Relaxed structures: KLiS

In KLiS, every S atom was replaced by Se or Te. Each began in the structure of KLiS, and the atoms and the lattice relaxed within its symmetry.

KLiS (P-6m2), relaxed in PBEsol (Quantum ESPRESSO):
{"group": "P-6m2", "cell": {"a": 4.115, "c": 4.562}, "sites": [["K", "1e", "2/3", "1/3", 0], ["Li", "1b", 0, 0, 0.5], ["S", "1d", "1/3", "2/3", 0.5]]}

KLiS (P-6m2), relaxed in r2SCAN+D3(BJ) (GPAW):
{"group": "P-6m2", "cell": {"a": 4.124, "c": 4.553}, "sites": [["K", "1e", "2/3", "1/3", 0], ["Li", "1b", 0, 0, 0.5], ["S", "1d", "1/3", "2/3", 0.5]]}

KLiSe (P-6m2), relaxed in PBEsol (Quantum ESPRESSO):
{"group": "P-6m2", "cell": {"a": 4.312, "c": 4.696}, "sites": [["K", "1e", "2/3", "1/3", 0], ["Li", "1b", 0, 0, 0.5], ["Se", "1d", "1/3", "2/3", 0.5]]}

KLiSe (P-6m2), relaxed in r2SCAN+D3(BJ) (GPAW):
{"group": "P-6m2", "cell": {"a": 4.32, "c": 4.684}, "sites": [["K", "1e", "2/3", "1/3", 0], ["Li", "1b", 0, 0, 0.5], ["Se", "1d", "1/3", "2/3", 0.5]]}

KLiTe (P-6m2), relaxed in PBEsol (Quantum ESPRESSO):
{"group": "P-6m2", "cell": {"a": 4.657, "c": 4.918}, "sites": [["K", "1e", "2/3", "1/3", 0], ["Li", "1b", 0, 0, 0.5], ["Te", "1d", "1/3", "2/3", 0.5]]}

KLiTe (P-6m2), relaxed in r2SCAN+D3(BJ) (GPAW):
{"group": "P-6m2", "cell": {"a": 4.675, "c": 4.914}, "sites": [["K", "1e", "2/3", "1/3", 0], ["Li", "1b", 0, 0, 0.5], ["Te", "1d", "1/3", "2/3", 0.5]]}

KLiSe (P-6m2), held on the lattice of KLiS, relaxed in r2SCAN (VASP):
{"group": "P-6m2", "cell": {"a": 4.145, "c": 4.621}, "sites": [["K", "1e", "2/3", "1/3", 0], ["Li", "1b", 0, 0, 0.5], ["Se", "1d", "1/3", "2/3", 0.5]]}

KLiSe (P-6m2), held on the lattice of KLiS, relaxed in PBEsol (Quantum ESPRESSO):
{"group": "P-6m2", "cell": {"a": 4.115, "c": 4.562}, "sites": [["K", "1e", "2/3", "1/3", 0], ["Li", "1b", 0, 0, 0.5], ["Se", "1d", "1/3", "2/3", 0.5]]}

KLiSe (P-6m2), held on the lattice of KLiS, relaxed in r2SCAN+D3(BJ) (GPAW):
{"group": "P-6m2", "cell": {"a": 4.124, "c": 4.553}, "sites": [["K", "1e", "2/3", "1/3", 0], ["Li", "1b", 0, 0, 0.5], ["Se", "1d", "1/3", "2/3", 0.5]]}
